Relaxed structures: LaScTa2O8

Biaxial strain was applied to LaScTa2O8 in the (001) plane. Positive strain is tensile. Indices refer to the conventional cell of the ordered crystal (Cm). The atoms and the rest of the lattice relaxed, so that the only stress is the imposed one.

LaScTa2O8 (Cm), -1.5% biaxial strain in the (001) plane, relaxed in PBEsol:
{"group": "Cm", "cell": {"a": 14.729, "b": 3.83, "c": 5.548, "beta": 93.81}, "sites": [["La", "2a", 0.3181, 0.5, 0.1498], ["O", "2a", 0.0202, 0.5, 0.5467], ["O", "2a", 0.0995, 0, 0.297], ["O", "2a", 0.1607, 0.5, 0.9639], ["O", "2a", 0.2014, 0.5, 0.4648], ["O", "2a", 0.293, 0, 0.8973], ["O", "2a", 0.3268, 0, 0.437], ["O", "2a", 0.4056, 0.5, 0.7597], ["O", "2a", 0.467, 0, 0.0642], ["Sc", "2a", 0.203, 0, 0.6144], ["Ta", "2a", 0.0871, 0.5, 0.2242], ["Ta", "2a", 0.4176, 0, 0.7142]]}

LaScTa2O8 (Cm), -0.75% biaxial strain in the (001) plane, relaxed in PBEsol:
{"group": "Cm", "cell": {"a": 14.841, "b": 3.86, "c": 5.52, "beta": 93.96}, "sites": [["La", "2a", 0.3168, 0.5, 0.1501], ["O", "2a", 0.019, 0.5, 0.5457], ["O", "2a", 0.0999, 0, 0.2976], ["O", "2a", 0.1613, 0.5, 0.9667], ["O", "2a", 0.201, 0.5, 0.4674], ["O", "2a", 0.2937, 0, 0.8982], ["O", "2a", 0.326, 0, 0.4354], ["O", "2a", 0.4047, 0.5, 0.7557], ["O", "2a", 0.4687, 0, 0.0617], ["Sc", "2a", 0.2041, 0, 0.6133], ["Ta", "2a", 0.0874, 0.5, 0.2266], ["Ta", "2a", 0.4174, 0, 0.7147]]}

LaScTa2O8 (Cm), +0.75% biaxial strain in the (001) plane, relaxed in PBEsol:
{"group": "Cm", "cell": {"a": 15.065, "b": 3.918, "c": 5.472, "beta": 94.28}, "sites": [["La", "2a", 0.1858, 0, 0.8494], ["O", "2a", 0.0279, 0.5, 0.9436], ["O", "2a", 0.0967, 0, 0.2515], ["O", "2a", 0.1757, 0.5, 0.5678], ["O", "2a", 0.2048, 0.5, 0.1003], ["O", "2a", 0.2996, 0, 0.527], ["O", "2a", 0.3377, 0, 0.0274], ["O", "2a", 0.3993, 0.5, 0.7], ["O", "2a", 0.4837, 0, 0.4572], ["Sc", "2a", 0.2938, 0.5, 0.3892], ["Ta", "2a", 0.0832, 0.5, 0.2848], ["Ta", "2a", 0.4118, 0, 0.7685]]}

LaScTa2O8 (Cm), +1.5% biaxial strain in the (001) plane, relaxed in PBEsol:
{"group": "Cm", "cell": {"a": 15.177, "b": 3.947, "c": 5.454, "beta": 94.49}, "sites": [["La", "2a", 0.1872, 0, 0.8496], ["O", "2a", 0.0261, 0.5, 0.9466], ["O", "2a", 0.0972, 0, 0.2539], ["O", "2a", 0.1765, 0.5, 0.5695], ["O", "2a", 0.2041, 0.5, 0.1001], ["O", "2a", 0.2998, 0, 0.5241], ["O", "2a", 0.3374, 0, 0.0239], ["O", "2a", 0.3989, 0.5, 0.6983], ["O", "2a", 0.4852, 0, 0.4592], ["Sc", "2a", 0.2928, 0.5, 0.3911], ["Ta", "2a", 0.0835, 0.5, 0.2847], ["Ta", "2a", 0.4115, 0, 0.7657]]}

LaScTa2O8 (Cm), +1.5% biaxial strain in the (001) plane, other dimensions held, relaxed in PBEsol:
{"group": "Cm", "cell": {"a": 15.177, "b": 3.947, "c": 5.494, "beta": 94.16}, "sites": [["La", "2a", 0.1877, 0, 0.8509], ["O", "2a", 0.0255, 0.5, 0.9486], ["O", "2a", 0.0971, 0, 0.2509], ["O", "2a", 0.1758, 0.5, 0.5685], ["O", "2a", 0.2044, 0.5, 0.1014], ["O", "2a", 0.3001, 0, 0.525], ["O", "2a", 0.3372, 0, 0.0213], ["O", "2a", 0.3988, 0.5, 0.6972], ["O", "2a", 0.4858, 0, 0.4609], ["Sc", "2a", 0.2923, 0.5, 0.393], ["Ta", "2a", 0.0836, 0.5, 0.2837], ["Ta", "2a", 0.4119, 0, 0.7653]]}
